Computed properties of CsLaBi2O7 (P4/mmm)

This crystal was derived from CsLaNb2O7 (P4/mmm) by replacing Nb by Bi.

The geometry is from r2SCAN (VASP, 520 eV cutoff) under symmetry constraints. Single-point runs followed with WC (Quantum ESPRESSO). Values from PBE (VASP) and the machine-learned potential SevenNet-l3i5 follow a separate relaxation.

Computing times, on virtual CPUs of a shared server
Method | k-points | One run
r2SCAN (VASP) | 9×9×3 | not given
r2SCAN (GPAW) | 9×9×3 | 5.6 min on 8 CPUs
PBE (VASP) | 9×9×3 | not given
r2SCAN+rVV10 (VASP) | 9×9×3 | not given
SevenNet-l3i5 | n/a | 1.3 s on 1 CPU
One run is the wall time to compute the 11-atom cell from scratch, at fixed geometry with those k-points, plus any analysis of its bands, orbitals and charges, which differs between methods.

The density of states is a broadened average over interpolated bands, and can be 20% or more from the value at the Fermi level itself. The orbitals' densities at the program's own Fermi level add up to more than the r2SCAN density of states. Two such values in three are over 10% too low, and some by half.

{"space_group": "P4/mmm (No. 123)", "abc_angstrom": [4.108, 4.108, 11.416], "angles": [90, 90, 90], "sites": [["O", "2h", 0.5, 0.5, 0.3693], ["O", "4i", 0, 0.5, 0.1447], ["O", "1c", 0.5, 0.5, 0], ["Bi", "2h", 0.5, 0.5, 0.1975], ["Cs", "1b", 0, 0, 0.5], ["La", "1a", 0, 0, 0]]}

At 0 K, SevenNet-l3i5 finds it unstable, with imaginary vibration in a supercell of 44 atoms (down to 62i cm⁻¹).

Method | Formation energy (eV/atom) | Volume per atom (Å³) | Bulk modulus (GPa) | Density of states within 0.4 eV of E_F (states/eV per atom)
r2SCAN | −1.720 | 17.52 | n/a | 0.09
PBE | −1.549 | 18.26 | n/a | 0.14
SevenNet-l3i5 | −1.539 | 18.15 | 58 | n/a
WC | n/a | n/a | n/a | 0.13

It has no band gap in r2SCAN.